Relaxed structures: Pb3S2Se

In Pb3S2Se, one Se atom in 5 was replaced by Cl, I or Bi. All runs used one cell of 30 atoms, in which the atoms and the lattice relaxed.

Cl substituting for Se in Pb3S2Se (I4/mmm), 1 in 5, relaxed in r2SCAN:
{"group": "I4/m", "cell": {"a": 9.571, "c": 18.149}, "sites": [["Cl", "2a", 0, 0, 0], ["Pb", "2b", 0, 0, 0.5], ["Pb", "4e", 0, 0, 0.1758], ["Pb", "8h", 0.1025, 0.6925, 0], ["Pb", "16i", 0.1013, 0.698, 0.3289], ["S", "4e", 0, 0, 0.3316], ["S", "16i", 0.1001, 0.7003, 0.1665], ["Se", "8h", 0.097, 0.6984, 0.5]]}

Cl substituting for Se in Pb3S2Se (I4/mmm), 1 in 5, relaxed in PBEsol:
{"group": "I4/m", "cell": {"a": 9.451, "c": 17.931}, "sites": [["Cl", "2b", 0, 0, 0.5], ["Pb", "2a", 0, 0, 0], ["Pb", "4e", 0, 0, 0.3248], ["Pb", "8h", 0.1024, 0.6937, 0.5], ["Pb", "16i", 0.1009, 0.6982, 0.1709], ["S", "4e", 0, 0, 0.1677], ["S", "16i", 0.1004, 0.7006, 0.3339], ["Se", "8h", 0.0978, 0.6987, 0]]}

Cl substituting for Se in Pb3S2Se (I4/mmm), 1 in 5, relaxed in r2SCAN+rVV10:
{"group": "I4/m", "cell": {"a": 9.513, "c": 18.046}, "sites": [["Cl", "2a", 0, 0, 0], ["Pb", "2b", 0, 0, 0.5], ["Pb", "4e", 0, 0, 0.1752], ["Pb", "8h", 0.1026, 0.6933, 0], ["Pb", "16i", 0.1011, 0.6982, 0.329], ["S", "4e", 0, 0, 0.3319], ["S", "16i", 0.1003, 0.7005, 0.1662], ["Se", "8h", 0.0972, 0.6983, 0.5]]}

I substituting for Se in Pb3S2Se (I4/mmm), 1 in 5, relaxed in r2SCAN:
{"group": "I4/m", "cell": {"a": 9.633, "c": 18.257}, "sites": [["I", "2a", 0, 0, 0], ["Pb", "2b", 0, 0, 0.5], ["Pb", "4e", 0, 0, 0.1826], ["Pb", "8h", 0.1053, 0.6788, 0], ["Pb", "16i", 0.1031, 0.6968, 0.3285], ["S", "4e", 0, 0, 0.3355], ["S", "16i", 0.0992, 0.6991, 0.167], ["Se", "8h", 0.1064, 0.702, 0.5]]}

I substituting for Se in Pb3S2Se (I4/mmm), 1 in 5, relaxed in PBEsol:
{"group": "I4/m", "cell": {"a": 9.509, "c": 18.03}, "sites": [["I", "2b", 0, 0, 0.5], ["Pb", "2a", 0, 0, 0], ["Pb", "4e", 0, 0, 0.3184], ["Pb", "8h", 0.104, 0.6791, 0.5], ["Pb", "16i", 0.1025, 0.6975, 0.1712], ["S", "4e", 0, 0, 0.164], ["S", "16i", 0.0993, 0.6995, 0.3336], ["Se", "8h", 0.1075, 0.7027, 0]]}

I substituting for Se in Pb3S2Se (I4/mmm), 1 in 5, relaxed in r2SCAN+rVV10:
{"group": "I4/m", "cell": {"a": 9.573, "c": 18.145}, "sites": [["I", "2b", 0, 0, 0.5], ["Pb", "2a", 0, 0, 0], ["Pb", "4e", 0, 0, 0.318], ["Pb", "8h", 0.1048, 0.679, 0.5], ["Pb", "16i", 0.103, 0.6972, 0.1712], ["S", "4e", 0, 0, 0.1642], ["S", "16i", 0.0994, 0.6994, 0.3333], ["Se", "8h", 0.107, 0.7023, 0]]}

Bi substituting for Se in Pb3S2Se (I4/mmm), 1 in 5, relaxed in r2SCAN:
{"group": "I4/m", "cell": {"a": 9.582, "c": 18.247}, "sites": [["Bi", "2b", 0, 0, 0.5], ["Pb", "2a", 0, 0, 0], ["Pb", "4e", 0, 0, 0.3267], ["Pb", "8h", 0.104, 0.693, 0.5], ["Pb", "16i", 0.1001, 0.7, 0.1707], ["S", "4e", 0, 0, 0.1633], ["S", "16i", 0.0999, 0.6979, 0.3323], ["Se", "8h", 0.1028, 0.7006, 0]]}

Bi substituting for Se in Pb3S2Se (I4/mmm), 1 in 5, relaxed in PBEsol:
{"group": "I4/m", "cell": {"a": 9.471, "c": 18.011}, "sites": [["Bi", "2b", 0, 0, 0.5], ["Pb", "2a", 0, 0, 0], ["Pb", "4e", 0, 0, 0.3261], ["Pb", "8h", 0.1034, 0.6921, 0.5], ["Pb", "16i", 0.1003, 0.6998, 0.1704], ["S", "4e", 0, 0, 0.1633], ["S", "16i", 0.0998, 0.698, 0.3327], ["Se", "8h", 0.1035, 0.7011, 0]]}

Bi substituting for Se in Pb3S2Se (I4/mmm), 1 in 5, relaxed in r2SCAN+rVV10:
{"group": "I4/m", "cell": {"a": 9.527, "c": 18.129}, "sites": [["Bi", "2b", 0, 0, 0.5], ["Pb", "2a", 0, 0, 0], ["Pb", "4e", 0, 0, 0.3266], ["Pb", "8h", 0.1034, 0.6928, 0.5], ["Pb", "16i", 0.1003, 0.7, 0.1705], ["S", "4e", 0, 0, 0.1631], ["S", "16i", 0.0998, 0.6979, 0.3327], ["Se", "8h", 0.1032, 0.7009, 0]]}
